Relaxed structures: La2AsSe

In La2AsSe, one As atom in 8 was replaced by Ge or Sb. All runs used one cell of 32 atoms, in which the atoms and the lattice relaxed.

La2AsSe (Pmmn), relaxed in HSE06:
{"group": "Pmmn", "origin": 2, "cell": {"a": 4.334, "b": 6.124, "c": 8.684}, "sites": [["As", "2b", 0.25, 0.75, 0.1276], ["La", "2a", 0.25, 0.25, 0.1176], ["La", "2a", 0.25, 0.25, 0.6338], ["Se", "2b", 0.25, 0.75, 0.6227]]}

Ge substituting for As in La2AsSe (Pmmn), 1 in 8, relaxed in r2SCAN:
{"group": "Fmm2", "cell": {"a": 12.312, "b": 17.43, "c": 17.462}, "sites": [["As", "4a", 0, 0, 0.3141], ["As", "8c", 0, 0.2495, 0.3138], ["As", "16e", 0.2494, 0.1252, 0.1858], ["Ge", "4a", 0, 0, 0.814], ["La", "8b", 0.25, 0.25, 0.0666], ["La", "8b", 0.25, 0.25, 0.3087], ["La", "8c", 0, 0.1241, 0.9328], ["La", "8c", 0, 0.1246, 0.6914], ["La", "8c", 0, 0.125, 0.1913], ["La", "8c", 0, 0.125, 0.4333], ["La", "8d", 0.2486, 0, 0.809], ["La", "8d", 0.25, 0, 0.0667], ["Se", "4a", 0, 0, 0.0621], ["Se", "4a", 0, 0, 0.561], ["Se", "8c", 0, 0.25, 0.0614], ["Se", "16e", 0.2494, 0.1253, 0.4388]]}

Ge substituting for As in La2AsSe (Pmmn), 1 in 8, relaxed in PBEsol:
{"group": "Fmm2", "cell": {"a": 12.134, "b": 17.198, "c": 17.189}, "sites": [["As", "4a", 0, 0, 0.6861], ["As", "8c", 0, 0.2496, 0.6863], ["As", "16e", 0.2495, 0.1252, 0.814], ["Ge", "4a", 0, 0, 0.186], ["La", "8b", 0.25, 0.25, 0.1905], ["La", "8b", 0.25, 0.25, 0.4344], ["La", "8c", 0, 0.1246, 0.0657], ["La", "8c", 0, 0.125, 0.3097], ["La", "8c", 0, 0.125, 0.5656], ["La", "8c", 0, 0.125, 0.8095], ["La", "8d", 0.2494, 0, 0.1903], ["La", "8d", 0.25, 0, 0.9344], ["Se", "4a", 0, 0, 0.4385], ["Se", "4a", 0, 0, 0.9377], ["Se", "8c", 0, 0.25, 0.9382], ["Se", "16e", 0.2496, 0.1252, 0.5616]]}

Ge substituting for As in La2AsSe (Pmmn), 1 in 8, relaxed in HSE06:
{"group": "Fmm2", "cell": {"a": 12.261, "b": 17.363, "c": 17.404}, "sites": [["As", "4a", 0, 0, 0.3141], ["As", "8c", 0, 0.2495, 0.3138], ["As", "16e", 0.2494, 0.1252, 0.1859], ["Ge", "4a", 0, 0, 0.8138], ["La", "8b", 0.25, 0.25, 0.067], ["La", "8b", 0.25, 0.25, 0.3086], ["La", "8c", 0, 0.1241, 0.9326], ["La", "8c", 0, 0.1247, 0.6913], ["La", "8c", 0, 0.125, 0.1914], ["La", "8c", 0, 0.125, 0.4329], ["La", "8d", 0.2487, 0, 0.809], ["La", "8d", 0.25, 0, 0.0671], ["Se", "4a", 0, 0, 0.062], ["Se", "4a", 0, 0, 0.5608], ["Se", "8c", 0, 0.2499, 0.0612], ["Se", "16e", 0.2494, 0.1253, 0.439]]}

Sb substituting for As in La2AsSe (Pmmn), 1 in 8, relaxed in r2SCAN:
{"group": "Fmm2", "cell": {"a": 12.348, "b": 17.489, "c": 17.487}, "sites": [["As", "4a", 0, 0, 0.6863], ["As", "8c", 0, 0.2495, 0.6861], ["As", "16e", 0.2496, 0.1251, 0.814], ["La", "8b", 0.25, 0.25, 0.1913], ["La", "8b", 0.25, 0.25, 0.4335], ["La", "8c", 0, 0.1248, 0.5666], ["La", "8c", 0, 0.1251, 0.8091], ["La", "8c", 0, 0.1289, 0.3122], ["La", "8c", 0, 0.1293, 0.0626], ["La", "8d", 0.2436, 0, 0.6915], ["La", "8d", 0.2499, 0, 0.9334], ["Sb", "4a", 0, 0, 0.1861], ["Se", "4a", 0, 0, 0.4386], ["Se", "4a", 0, 0, 0.9383], ["Se", "8c", 0, 0.2496, 0.4383], ["Se", "16e", 0.2497, 0.1252, 0.5614]]}

Sb substituting for As in La2AsSe (Pmmn), 1 in 8, relaxed in PBEsol:
{"group": "Fmm2", "cell": {"a": 12.171, "b": 17.254, "c": 17.219}, "sites": [["As", "4a", 0, 0, 0.6864], ["As", "8c", 0, 0.2496, 0.6862], ["As", "16e", 0.2497, 0.1251, 0.8138], ["La", "8b", 0.25, 0.25, 0.1905], ["La", "8b", 0.25, 0.25, 0.4345], ["La", "8c", 0, 0.1248, 0.5656], ["La", "8c", 0, 0.1251, 0.8098], ["La", "8c", 0, 0.1288, 0.3129], ["La", "8c", 0, 0.1291, 0.0618], ["La", "8d", 0.2436, 0, 0.6907], ["La", "8d", 0.2499, 0, 0.9344], ["Sb", "4a", 0, 0, 0.1862], ["Se", "4a", 0, 0, 0.4381], ["Se", "4a", 0, 0, 0.9381], ["Se", "8c", 0, 0.2496, 0.438], ["Se", "16e", 0.2498, 0.1251, 0.5618]]}

Sb substituting for As in La2AsSe (Pmmn), 1 in 8, relaxed in HSE06:
{"group": "Fmm2", "cell": {"a": 12.297, "b": 17.422, "c": 17.419}, "sites": [["As", "4a", 0, 0, 0.6862], ["As", "8c", 0, 0.2495, 0.6861], ["As", "16e", 0.2497, 0.1251, 0.814], ["La", "8b", 0.25, 0.25, 0.1914], ["La", "8b", 0.25, 0.25, 0.4331], ["La", "8c", 0, 0.1247, 0.5669], ["La", "8c", 0, 0.125, 0.809], ["La", "8c", 0, 0.129, 0.312], ["La", "8c", 0, 0.1294, 0.063], ["La", "8d", 0.2437, 0, 0.6917], ["La", "8d", 0.2498, 0, 0.933], ["Sb", "4a", 0, 0, 0.1861], ["Se", "4a", 0, 0, 0.4386], ["Se", "4a", 0, 0, 0.9386], ["Se", "8c", 0, 0.2495, 0.4384], ["Se", "16e", 0.2497, 0.1251, 0.5613]]}
